Relaxed structures: TiO2

One point defect at a time was put into TiO2: O vacancy; Ti vacancy; O interstitial. The perfect cell has 30 atoms. Its lattice was held, and the atoms relaxed.

A neutral Ti vacancy in TiO2 (I41/amd), 30-atom cell, spin-polarized, relaxed in PBEsol:
{"group": "I-4", "cell": {"a": 8.429, "c": 9.552}, "sites": [["O", "4e", 0, 0, 0.2484], ["O", "4f", 0, 0.5, 0.0403], ["O", "8g", 0.0919, 0.2983, 0.7845], ["O", "8g", 0.1004, 0.8017, 0.9632], ["O", "8g", 0.1033, 0.3037, 0.2078], ["O", "8g", 0.1139, 0.7985, 0.5478], ["Ti", "2c", 0, 0.5, 0.25], ["Ti", "8g", 0.1033, 0.8037, 0.739], ["Ti", "8g", 0.1041, 0.3009, 0.9981]]}

A neutral O interstitial in TiO2 (I41/amd), 30-atom cell, relaxed in PBEsol:
31
Lattice="-1.8848 5.6545 4.7762 -5.6545 -1.8848 -4.7762 1.8848 -5.6545 4.7762" pbc="T T T"
Ti -5.651 -0.032 -2.336
O -3.784 -3.735 -1.906
O -3.77 -0.012 -1.885
O -5.662 -0.146 -0.337
O -1.877 0.123 -0.337
Ti -3.713 -3.773 0.068
Ti -3.77 -0.012 0.084
Ti -0.009 0.017 0.051
O -3.543 -5.678 0.484
O -3.579 -1.861 0.512
O -3.96 1.837 0.512
O -3.86 -3.791 2.018
O 0.06 -3.797 2.001
O -0.06 0.004 2.001
O -3.679 3.767 2.018
O -3.77 -0.012 2.096
Ti -3.755 -1.896 2.447
Ti 0 -1.897 2.416
Ti -3.784 1.872 2.447
O -5.65 -1.888 2.844
O -1.889 1.864 2.844
O -1.87 -1.943 2.871
O 0.011 -2.618 4.417
O -3.757 -1.958 4.429
O -0.011 -1.176 4.417
O -3.782 1.935 4.429
Ti -1.942 -1.905 4.845
Ti -1.876 1.844 4.827
O -2.111 -0.001 5.26
O -1.885 3.758 5.256
Ti -1.888 0.009 7.216
